Crystal record: Hf3STe5 (P3m1)

The starting structure is that of HfTe2 (P-3m1), with 1/6 of the Te replaced by S in one ordered arrangement.

Method
rev-vdW-DF2: plane-wave DFT (VASP), gave the structure
HSE06+D3(BJ): hybrid DFT (VASP), at the rev-vdW-DF2 geometry
r2SCAN+D3(BJ): meta-GGA DFT (VASP), relaxed for itself

Computing times, on virtual CPUs of a shared AMD EPYC server
Method | k-points | One run
rev-vdW-DF2 (VASP) | 10×10×2 | 2.6 min on 8 CPUs
v2-sregTM (VASP) | 10×10×2 | 6 min on 1 CPU
r2SCAN+D3(BJ) (VASP) | 10×10×2 | 2.7 min on 6 CPUs
HSE06+D3(BJ) (VASP) | 10×10×2 | 24 min on 16 CPUs
One run is the wall time to compute the 9-atom cell from scratch, at fixed geometry with those k-points, plus any analysis of its bands, orbitals and charges, which differs between methods. HSE06+D3(BJ) (VASP) takes its exact exchange from every second k-point along each axis.

The formation energy's elemental references include the S8 molecule. HSE06+D3(BJ) tends to make a metal's bands too wide and its moments too large, so a GGA is often nearer to measurement. The density of states is a broadened average over interpolated bands, and can be 20% or more from the value at the Fermi level itself.

Structure
The crystal is trigonal (P3m1). Its primitive cell in extended XYZ format, in Å:
9
Lattice="3.8656 0 0 -1.9328 3.3477 0 0 0 19.8307" pbc="T T T"
S 0 2.232 1.558
Te 1.933 1.116 4.665
Te 0 2.232 8.288
Te 1.933 1.116 11.443
Te 0 2.232 15.065
Te 1.933 1.116 18.269
Hf 0 0 0.3
Hf 0 0 6.478
Hf 0 0 13.255

Properties
Property | rev-vdW-DF2 | HSE06+D3(BJ) | r2SCAN+D3(BJ)
Formation energy (eV/atom) | −0.958 | n/a | −1.120
Volume per atom (Å³) | 28.51 | n/a | 29.17
Density of states at E_F (states/eV per atom) | 0.26 | 0.14 | 0.17

It has no band gap in rev-vdW-DF2, and the states at the Fermi level are mainly Hf d and Te p. It has none in HSE06+D3(BJ) either.